Triclinic Ag5Zn2 from first principles

Ag5Zn2 was modelled from Ag5Al2 (P-1) by replacing Al by Zn.

Structure relaxed by PBEsol in the program VASP. Relaxed separately: the machine-learned potential PET-OMat-S.

Computing times, on virtual CPUs of a shared Intel Xeon server
Method | k-points | One run
PBEsol (VASP) | 8×8×7 | 3.3 min on 2 CPUs
PET-OMat-S | n/a | under 1 s on 1 CPU
One run is the wall time to compute the 7-atom cell from scratch, at fixed geometry with those k-points, plus any analysis of its bands, orbitals and charges, which differs between methods.

The density of states is a broadened average over interpolated bands, and can be 20% or more from the value at the Fermi level itself.

Property | PBEsol | PET-OMat-S
Formation energy (eV/atom) | −0.036 | −0.040
Volume per atom (Å³) | 15.89 | 16.98
Bulk modulus (GPa) | n/a | 88
Density of states at E_F (states/eV per atom) | 0.27 | n/a

It has no band gap in PBEsol, and the states at the Fermi level are mainly Ag d and Ag p.

At 0 K, PET-OMat-S finds no imaginary vibration in a supercell of 56 atoms.

The crystal is triclinic (P-1). Its primitive cell in fractional coordinates:
a, b, c = 4.818, 4.878, 4.978 Å; α, β, γ = 100.38°, 97.57°, 101.17°
Zn 0.4227 0.8546 0.714
Zn 0.5773 0.1454 0.286
Ag 0 0 0
Ag 0.1512 0.2865 0.5631
Ag 0.8488 0.7135 0.4369
Ag 0.2905 0.5872 0.143
Ag 0.7095 0.4128 0.857